Relaxed structures: ZrIrCo4

A uniaxial stress strained ZrIrCo4 along [001]. Positive strain is tensile. The atoms and the rest of the lattice relaxed, so that the only stress is the imposed one.

ZrIrCo4 (F-43m), spin-polarized, relaxed in LDA (GPAW):
{"group": "F-43m", "cell": {"a": 6.626}, "sites": [["Co", "16e", 0.1241, 0.1241, 0.3759], ["Ir", "4d", 0.25, 0.25, 0.75], ["Zr", "4a", 0, 0, 0]]}

ZrIrCo4 (F-43m), +0.5% uniaxial strain along [001], spin-polarized, relaxed in PBEsol (VASP):
{"group": "I-4m2", "cell": {"a": 4.72, "c": 6.72}, "sites": [["Co", "8i", 0, 0.2481, 0.3757], ["Ir", "2d", 0, 0.5, 0.75], ["Zr", "2a", 0, 0, 0]]}

ZrIrCo4 (F-43m), +0.5% uniaxial strain along [001], spin-polarized, relaxed in r2SCAN (our DFT code):
{"group": "I-4m2", "cell": {"a": 4.773, "c": 6.795}, "sites": [["Co", "8i", 0, 0.2497, 0.375], ["Ir", "2d", 0, 0.5, 0.75], ["Zr", "2a", 0, 0, 0]]}

ZrIrCo4 (F-43m), +1% uniaxial strain along [001], spin-polarized, relaxed in PBEsol (VASP):
{"group": "I-4m2", "cell": {"a": 4.713, "c": 6.754}, "sites": [["Co", "8i", 0, 0.248, 0.3755], ["Ir", "2d", 0, 0.5, 0.75], ["Zr", "2a", 0, 0, 0]]}

ZrIrCo4 (F-43m), +1% uniaxial strain along [001], spin-polarized, relaxed in r2SCAN (our DFT code):
{"group": "I-4m2", "cell": {"a": 4.765, "c": 6.829}, "sites": [["Co", "8i", 0, 0.2497, 0.3749], ["Ir", "2d", 0, 0.5, 0.75], ["Zr", "2a", 0, 0, 0]]}

ZrIrCo4 (F-43m), +1.5% uniaxial strain along [001], spin-polarized, relaxed in PBEsol (VASP):
{"group": "I-4m2", "cell": {"a": 4.705, "c": 6.787}, "sites": [["Co", "8i", 0, 0.2478, 0.3753], ["Ir", "2d", 0, 0.5, 0.75], ["Zr", "2a", 0, 0, 0]]}

ZrIrCo4 (F-43m), +1.5% uniaxial strain along [001], spin-polarized, relaxed in LDA (GPAW):
{"group": "I-4m2", "cell": {"a": 4.663, "c": 6.726}, "sites": [["Co", "8i", 0, 0.2476, 0.3754], ["Ir", "2d", 0, 0.5, 0.75], ["Zr", "2a", 0, 0, 0]]}

ZrIrCo4 (F-43m), +1.5% uniaxial strain along [001], spin-polarized, relaxed in r2SCAN (our DFT code):
{"group": "I-4m2", "cell": {"a": 4.758, "c": 6.863}, "sites": [["Co", "8i", 0, 0.2496, 0.3747], ["Ir", "2d", 0, 0.5, 0.75], ["Zr", "2a", 0, 0, 0]]}

ZrIrCo4 (F-43m), +1.5% uniaxial strain along [001], other dimensions held, spin-polarized, relaxed in PBEsol (VASP):
{"group": "I-4m2", "cell": {"a": 4.728, "c": 6.787}, "sites": [["Co", "8i", 0, 0.2479, 0.3755], ["Ir", "2d", 0, 0.5, 0.75], ["Zr", "2a", 0, 0, 0]]}

ZrIrCo4 (F-43m), +1.5% uniaxial strain along [001], other dimensions held, spin-polarized, relaxed in r2SCAN (our DFT code):
{"group": "I-4m2", "cell": {"a": 4.781, "c": 6.863}, "sites": [["Co", "8i", 0, 0.2498, 0.3748], ["Ir", "2d", 0, 0.5, 0.75], ["Zr", "2a", 0, 0, 0]]}
